CaYPTe (R3m)

This crystal was modelled from CaLaPTe (R3m) by replacing La by Y.

PBEsol: plane-wave DFT (our DFT code), gave the structure
HSE06+SOC: hybrid DFT (VASP), at the PBEsol geometry
SevenNet-0: machine-learned potential, relaxed for itself
r2SCAN: meta-GGA DFT (our DFT code), relaxed for itself

Computing times, on virtual CPUs of a shared AMD EPYC server
Method | k-points | One run
PBEsol (our DFT code) | 8×8×8 | 36 s on 1 CPU
r2SCAN (our DFT code) | 8×8×8 | 28 s on 1 CPU
HSE06+SOC (VASP) | 4×4×4 | not given
HSE12 (our DFT code) | 4×4×4 | 47 s on 1 CPU
HSE06 (VASP) | 4×4×4 | not given
RPA@r2SCAN (VASP) | n/a | not given
SevenNet-0 | n/a | under 1 s on 1 CPU
One run is the wall time to compute the 4-atom cell from scratch, at fixed geometry with those k-points, plus any analysis of its bands, orbitals and charges, which differs between methods. Semilocal runs correct the energies, forces and stresses of HSE12 (our DFT code) and HSE06 (VASP) for a coarse k-mesh, and a single run's time leaves them out. The RPA's time for a cell covers about twenty starts of its program, on the primitive cell and several k-meshes, which count as one run.

The formation energy's elemental references include orthorhombic P.

The crystal is trigonal (R3m). Its primitive cell in JSON:
{"lattice_angstrom": [[-2.0797, 3.6021, 0.0], [2.0797, 3.6021, 0.0], [-2.0797, -1.2007, -7.0261]], "species": ["P", "Ca", "Te", "Y"], "fractional": [[0.2545, 0.4909, 0.2364], [0.999, 0.002, 0.003], [0.7614, 0.4773, 0.7159], [0.5211, 0.9578, 0.4368]]}

Ca has 3 P at 2.91 and 3 Te at 3.14 Å; Y has 3 P at 2.78 and 3 Te at 3.10 Å.

At 0 K, PBEsol finds no imaginary vibration at the zone centre. The RPA's numerical error is about 5 meV per atom in a crystal with a clear gap and 15 in one without, or at times three times that, so it doesn't resolve smaller differences. In RPA@r2SCAN (VASP), at the PBEsol geometry and so with some strain energy, this crystal's formation energy from the elements is −1.750 eV/atom.

Property | PBEsol | HSE06+SOC | SevenNet-0 | r2SCAN
Band gap (eV) | 0.24 | 0.70 | n/a | 0.77
Formation energy (eV/atom) | −1.560 | n/a | −1.547 | −1.795
Volume per atom (Å³) | 26.32 | n/a | 27.57 | 27.39
Bulk modulus (GPa) | 60 | n/a | 54 | 59
Harmonic-mean electron mass (m_e) | n/a | n/a | n/a | 0.334
Harmonic-mean hole mass (m_e) | n/a | n/a | n/a | 0.28
Shear modulus (GPa) | 40 | n/a | 29 | 41
Debye temperature from elasticity (K) | 328 | n/a | 283 | 334

The hybrid HSE12 in our DFT code disagrees on the band gap, giving 1.26 eV. The hybrid HSE06 in the program VASP disagrees on the band gap, giving 1.03 eV.